HfSi3C4 (R3m)

HfSi3C4 was built from TiSi3C4 (R3m; itself made from SiC by substitution) by replacing Ti by Hf.

Method
PBEsol: plane-wave DFT (VASP), gave the structure
PET-OMAD-S+D3(BJ): machine-learned potential, relaxed for itself
r2SCAN+rVV10: meta-GGA DFT (VASP), at the PBEsol geometry

Computing times, on virtual CPUs of a shared server
Method | k-points | One run
PBEsol (VASP) | 10×10×10 | 80 s on 1 CPU
r2SCAN+rVV10 (VASP) | 10×10×10 | 6.7 min on 2 CPUs
PET-OMAD-S+D3(BJ) | n/a | under 1 s on 1 CPU
One run is the wall time to compute the 8-atom cell from scratch, at fixed geometry with those k-points, plus any analysis of its bands, orbitals and charges, which differs between methods.

A machine-learned potential finds that this structure, once disturbed, distorts and gains at least 84 meV per atom. The formation energy's elemental references include diamond-cubic C. In PBEsol, the conduction edge lies off the points of symmetry and was only roughly located, which at times puts the electron mass 10% or more off.

Properties
Property | Method and value
Band gap (eV) | PBEsol gives 1.25, r2SCAN+rVV10 gives 1.54
Formation energy (eV/atom) | PBEsol gives −0.115, PET-OMAD-S+D3(BJ) gives −0.123
Volume per atom (Å³) | PBEsol gives 11.61, PET-OMAD-S+D3(BJ) gives 11.44
Harmonic-mean electron mass (m_e) | PBEsol gives 0.698

In PBEsol the gap is indirect; the valence edge is mainly C p; the conduction edge is mainly Hf d and Hf p. The tight-binding model GFN1-xTB disagrees on the volume per atom, giving 12.51 Å³.

Stability
At 0 K, PBEsol finds it unstable against strain.

Structure
The crystal is trigonal (R3m). Its primitive cell in JSON:
{"lattice_angstrom": [[1.5873, 2.7493, 0.0], [-1.5873, 2.7493, 0.0], [0.0, -1.8329, 10.6421]], "species": ["C", "C", "C", "C", "Si", "Si", "Si", "Hf"], "fractional": [[0.0076, 0.0076, 0.0227], [0.7523, 0.7523, 0.2569], [0.4972, 0.4972, 0.4917], [0.2416, 0.2416, 0.7248], [0.1829, 0.1829, 0.5488], [0.6925, 0.6925, 0.0774], [0.4377, 0.4377, 0.3131], [0.9382, 0.9382, 0.8147]]}